Relaxed structures: Cr2Pd9Zn

In Cr2Pd9Zn, one Cr atom in 8 was replaced by Ti, Fe or Mo. All runs used one cell of 48 atoms, in which the atoms and the lattice relaxed.

Cr2Pd9Zn (P4/mmm), spin-polarized, not the ground state, relaxed in PBEsol:
{"group": "P4/mmm", "cell": {"a": 3.834, "c": 11.545}, "sites": [["Cr", "2g", 0, 0, 0.3327], ["Pd", "1c", 0.5, 0.5, 0], ["Pd", "2e", 0, 0.5, 0.5], ["Pd", "2h", 0.5, 0.5, 0.3345], ["Pd", "4i", 0, 0.5, 0.1692], ["Zn", "1a", 0, 0, 0]]}

Ti substituting for Cr in Cr2Pd9Zn (P4/mmm), 1 in 8, spin-polarized, not the ground state, relaxed in PBEsol:
{"group": "I4mm", "cell": {"a": 7.68, "c": 23.085}, "sites": [["Cr", "2a", 0, 0, 0.3336], ["Cr", "2a", 0, 0, 0.6663], ["Cr", "2a", 0, 0, 0.8334], ["Cr", "4b", 0, 0.5, 0.1664], ["Cr", "4b", 0, 0.5, 0.335], ["Pd", "8c", 0.2485, 0.2485, 0.1673], ["Pd", "8c", 0.249, 0.249, 0.5], ["Pd", "8c", 0.2491, 0.2491, 0.8328], ["Pd", "8d", 0, 0.2496, 0.9157], ["Pd", "8d", 0, 0.2497, 0.5849], ["Pd", "8d", 0, 0.2498, 0.2504], ["Pd", "8d", 0, 0.2501, 0.415], ["Pd", "8d", 0, 0.2502, 0.7498], ["Pd", "8d", 0, 0.2507, 0.0842], ["Ti", "2a", 0, 0, 0.1644], ["Zn", "2a", 0, 0, 0.0002], ["Zn", "2a", 0, 0, 0.5002], ["Zn", "4b", 0, 0.5, 0.4994]]}

Fe substituting for Cr in Cr2Pd9Zn (P4/mmm), 1 in 8, spin-polarized, not the ground state, relaxed in PBEsol:
{"group": "I4mm", "cell": {"a": 7.668, "c": 23.071}, "sites": [["Cr", "2a", 0, 0, 0.3335], ["Cr", "2a", 0, 0, 0.6663], ["Cr", "2a", 0, 0, 0.8336], ["Cr", "4b", 0, 0.5, 0.1663], ["Cr", "4b", 0, 0.5, 0.334], ["Fe", "2a", 0, 0, 0.165], ["Pd", "8c", 0.2495, 0.2495, 0.8327], ["Pd", "8c", 0.2496, 0.2496, 0.5], ["Pd", "8c", 0.2499, 0.2499, 0.1673], ["Pd", "8d", 0, 0.2497, 0.5846], ["Pd", "8d", 0, 0.2497, 0.2501], ["Pd", "8d", 0, 0.2499, 0.9156], ["Pd", "8d", 0, 0.25, 0.0846], ["Pd", "8d", 0, 0.2501, 0.75], ["Pd", "8d", 0, 0.2505, 0.4151], ["Zn", "2a", 0, 0, 0.0001], ["Zn", "2a", 0, 0, 0.4999], ["Zn", "4b", 0, 0.5, 0.0003]]}

Mo substituting for Cr in Cr2Pd9Zn (P4/mmm), 1 in 8, spin-polarized, not the ground state, relaxed in PBEsol:
{"group": "I4mm", "cell": {"a": 7.681, "c": 23.103}, "sites": [["Cr", "2a", 0, 0, 0.3344], ["Cr", "2a", 0, 0, 0.6662], ["Cr", "2a", 0, 0, 0.8336], ["Cr", "4b", 0, 0.5, 0.1664], ["Cr", "4b", 0, 0.5, 0.3351], ["Mo", "2a", 0, 0, 0.1649], ["Pd", "8c", 0.2479, 0.2479, 0.1672], ["Pd", "8c", 0.2494, 0.2494, 0.5], ["Pd", "8c", 0.2498, 0.2498, 0.8328], ["Pd", "8d", 0, 0.2487, 0.25], ["Pd", "8d", 0, 0.2496, 0.5849], ["Pd", "8d", 0, 0.2496, 0.0843], ["Pd", "8d", 0, 0.2498, 0.9155], ["Pd", "8d", 0, 0.2499, 0.4154], ["Pd", "8d", 0, 0.2502, 0.7498], ["Zn", "2a", 0, 0, 0.5], ["Zn", "2a", 0, 0, 0.9993], ["Zn", "4b", 0, 0.5, 0.4995]]}
